Orthorhombic LiNi3Cu3Ge from first principles

This crystal was modelled from LiNi3Cu3Sn (Amm2; itself made from Cu3Sn by substitution) by replacing Sn by Ge.

Method
VASP relaxed the cell in r2SCAN, with PBE PAW potentials (Li_sv, Ni, Cu, Ge_d), a 520 eV cutoff, Gaussian smearing of 0.1 eV. A copy was also relaxed with the machine-learned potential MACE-MPA-0.

Computing times, on virtual CPUs of a shared AMD EPYC server
Method | k-points | One run
r2SCAN (VASP) | 8×8×8 | not given
r2SCAN (GPAW) | 8×8×8 | 5.8 min on 8 CPUs
r2SCAN+rVV10 (VASP) | 8×8×8 | not given
MACE-MPA-0 | n/a | under 1 s on 1 CPU
One run is the wall time to compute the 8-atom cell from scratch, at fixed geometry with those k-points, plus any analysis of its bands, orbitals and charges, which differs between methods.

The properties listed below are for a state with no moment on Ni. The density of states is a broadened average over interpolated bands, and can be 20% or more from the value at the Fermi level itself.

Properties
Formation energy (eV/atom): r2SCAN gives −0.070, MACE-MPA-0 gives −0.094
Volume per atom (Å³): r2SCAN gives 11.28, MACE-MPA-0 gives 11.70
Bulk modulus (GPa): MACE-MPA-0 gives 126
Density of states at E_F (states/eV per atom): r2SCAN gives 0.46

It has no band gap in r2SCAN, and the states at the Fermi level are mainly Ni d.

Stability
At 0 K, MACE-MPA-0 finds no imaginary vibration in a supercell of 64 atoms.

Structure
data_LiNi3Cu3Ge
_symmetry_space_group_name_H-M 'Amm2'
_symmetry_Int_Tables_number 38
_cell_length_a 4.09
_cell_length_b 5.017
_cell_length_c 8.797
_cell_angle_alpha 90
_cell_angle_beta 90
_cell_angle_gamma 90
loop_
_atom_site_label
_atom_site_fract_x
_atom_site_fract_y
_atom_site_fract_z
Li1 0 0 0.336
Ni1 0 0.2465 0.0885
Ni2 0.5 0 0.1619
Cu1 0 0 0.8395
Cu2 0.5 0.252 0.4139
Ge1 0.5 0 0.6578